Relaxed structures: RhCo4

The amount of Ru in RhCo4 was varied, by putting it in place of one Rh atom in cells of 30 and 20 atoms. In each cell the atoms and the lattice relaxed.

RhCo4 (P-6m2), spin-polarized, relaxed in HSE12s:
{"group": "P-6m2", "cell": {"a": 2.718, "c": 20.782}, "sites": [["Co", "1b", 0, 0, 0.5], ["Co", "1c", "1/3", "2/3", 0], ["Co", "2g", 0, 0, 0.3029], ["Co", "2h", "1/3", "2/3", 0.2056], ["Co", "2h", "1/3", "2/3", 0.4058], ["Rh", "2g", 0, 0, 0.1051]]}

Ru substituting for Rh in RhCo4 (P-6m2), 16.7% Ru, spin-polarized, relaxed in r2SCAN:
{"group": "P31m", "cell": {"a": 4.428, "c": 20.319}, "sites": [["Co", "1a", 0, 0, 0.3047], ["Co", "1a", 0, 0, 0.501], ["Co", "1a", 0, 0, 0.694], ["Co", "2b", "1/3", "2/3", 0.3063], ["Co", "2b", "1/3", "2/3", 0.4998], ["Co", "2b", "1/3", "2/3", 0.6949], ["Co", "3c", 0, 0.6646, 0.0002], ["Co", "3c", 0, 0.666, 0.5964], ["Co", "3c", 0, 0.6664, 0.2102], ["Co", "3c", 0, 0.6676, 0.4035], ["Co", "3c", 0, 0.6685, 0.7898], ["Rh", "1a", 0, 0, 0.8971], ["Rh", "2b", "1/3", "2/3", 0.1046], ["Rh", "2b", "1/3", "2/3", 0.8942], ["Ru", "1a", 0, 0, 0.1035]]}

Ru substituting for Rh in RhCo4 (P-6m2), 16.7% Ru, spin-polarized, relaxed in PBEsol:
{"group": "P31m", "cell": {"a": 4.392, "c": 20.082}, "sites": [["Co", "1a", 0, 0, 0.3051], ["Co", "1a", 0, 0, 0.4998], ["Co", "1a", 0, 0, 0.6943], ["Co", "2b", "1/3", "2/3", 0.3055], ["Co", "2b", "1/3", "2/3", 0.4998], ["Co", "2b", "1/3", "2/3", 0.6942], ["Co", "3c", 0, 0.6666, 0.5967], ["Co", "3c", 0, 0.6667, 0.4027], ["Co", "3c", 0, 0.6667, 0.7905], ["Co", "3c", 0, 0.6669, 0.209], ["Co", "3c", 0, 0.6683, 0.0009], ["Rh", "1a", 0, 0, 0.8963], ["Rh", "2b", "1/3", "2/3", 0.1047], ["Rh", "2b", "1/3", "2/3", 0.8961], ["Ru", "1a", 0, 0, 0.1044]]}

Ru substituting for Rh in RhCo4 (P-6m2), 25% Ru, spin-polarized, relaxed in r2SCAN:
20
Lattice="2.5566 0 0 -1.2783 2.2141 0 0 0 40.6018" pbc="T T T"
Co 0 1.476 0.002
Rh 0 0 2.121
Co 0 1.476 4.272
Co 0 0 6.2
Co 0 1.476 8.213
Co 0 0 10.154
Co 0 1.476 12.133
Co 0 0 14.105
Co 0 1.476 16.05
Ru 0 0 18.18
Co 0 1.476 20.284
Rh 0 0 22.414
Co 0 1.476 24.552
Co 0 0 26.493
Co 0 1.476 28.48
Co 0 0 30.447
Co 0 1.476 32.398
Co 0 0 34.402
Co 0 1.476 36.334
Rh 0 0 38.483

Ru substituting for Rh in RhCo4 (P-6m2), 25% Ru, spin-polarized, relaxed in PBEsol:
20
Lattice="2.5371 0 0 -1.2685 2.1972 0 0 0 40.1388" pbc="T T T"
Co 0 1.465 0.006
Rh 0 0 2.115
Co 0 1.465 4.239
Co 0 0 6.172
Co 0 1.465 8.132
Co 0 0 10.075
Co 0 1.465 12.031
Co 0 0 13.972
Co 0 1.465 15.915
Ru 0 0 17.975
Co 0 1.465 20.014
Rh 0 0 22.12
Co 0 1.465 24.237
Co 0 0 26.169
Co 0 1.465 28.127
Co 0 0 30.073
Co 0 1.465 32.021
Co 0 0 33.978
Co 0 1.465 35.912
Rh 0 0 38.035
